Relaxed structures: MgZnW2O8

In MgZnW2O8, one O atom in 16 (site 4 of 4) was replaced by N, P or Cl. All runs used one cell of 24 atoms, in which the atoms and the lattice relaxed.

N substituting for O (site 4 of 4) in MgZnW2O8 (P2), 1 in 16, spin-polarized, relaxed in PBE:
24
Lattice="-4.7202 0.0349 -5.0212 4.7603 0.0278 -4.9624 -4.7358 -5.8026 0.0065" pbc="T T T"
O -3.682 -5.15 -9.032
O -0.978 -0.551 -8.395
W -4.751 -4.693 -7.479
Mg -2.317 -1.876 -7.467
O -3.507 -3.591 -6.753
O -3.687 -0.578 -6.56
O 1.041 -0.572 -6.541
O -5.771 -5.081 -5.934
O -0.979 -5.117 -5.875
O -1.208 -2.104 -5.732
Zn -7.148 -3.877 -4.99
Zn -2.378 -3.928 -4.996
W -4.691 -1.007 -5.001
W 0.037 -1.019 -4.997
N 1.279 -2.207 -4.271
O -3.52 -2.149 -4.249
O -3.702 -5.179 -4.079
O -0.98 -0.616 -3.406
O -5.909 -3.615 -3.223
O -1.173 -3.576 -3.248
W -4.735 -4.751 -2.485
Mg -2.362 -1.903 -2.499
O -3.492 -3.631 -1.82
O -1.217 -2.098 -0.75

P substituting for O (site 4 of 4) in MgZnW2O8 (P2), 1 in 16, spin-polarized, relaxed in PBE:
24
Lattice="-5.3768 -0.452 -5.5761 4.6251 0.6115 -4.7893 -5.6592 -6.6752 -0.2953" pbc="T T T"
O -1.798 -0.501 -8.709
W -6.147 -5.386 -8.205
O -2.31 -3.696 -7.758
O -4.963 -4.278 -7.654
Mg -2.739 -1.793 -7.452
O -4.656 -1.317 -7.131
O 0.58 -0.431 -7.098
O -7.094 -5.777 -6.636
Zn -8.968 -5.237 -6.152
O -6.932 -2.74 -5.978
O -2.207 -5.549 -5.817
O -1.66 -1.703 -5.684
W -5.517 -1.662 -5.489
W -0.179 -0.636 -5.35
O -9.891 -6.723 -5.041
O -4.284 -2.81 -4.805
O -5.114 -5.824 -4.653
P 1.502 -2.084 -4.49
Zn -3.496 -4.737 -4.407
Mg -2.733 -1.778 -3.789
O -1.27 -0.437 -3.476
O -1.99 -3.784 -3.431
W -6.047 -5.799 -2.713
O -4.397 -5.024 -2.375

Cl substituting for O (site 4 of 4) in MgZnW2O8 (P2), 1 in 16, spin-polarized, relaxed in PBE:
24
Lattice="-4.8242 0.1694 -5.1965 4.8091 -0.0291 -5.0829 -4.6955 -5.7317 0.0253" pbc="T T T"
O -3.607 -4.999 -9.35
O -0.966 -0.497 -8.702
O -1.121 -3.453 -8.238
W -4.628 -4.563 -7.829
Mg -2.213 -1.714 -7.476
O -3.482 -3.526 -6.894
O 0.952 -0.502 -6.831
O -3.736 -0.457 -6.705
O -5.788 -5.001 -6.199
O -0.911 -5.084 -5.971
O -1.261 -2.036 -5.71
Zn -7.229 -3.871 -5.512
W -0.152 -0.672 -5.257
W -4.757 -0.948 -5.193
Zn -2.318 -3.882 -5.045
O -3.601 -2.049 -4.381
Cl 1.332 -2.247 -4.26
O -3.765 -5.038 -4.198
O -1.071 -0.489 -3.408
O -1.103 -3.649 -3.272
Mg -2.419 -1.841 -2.563
W -4.863 -4.679 -2.518
O -3.493 -3.573 -1.917
O -1.15 -2.156 -0.817
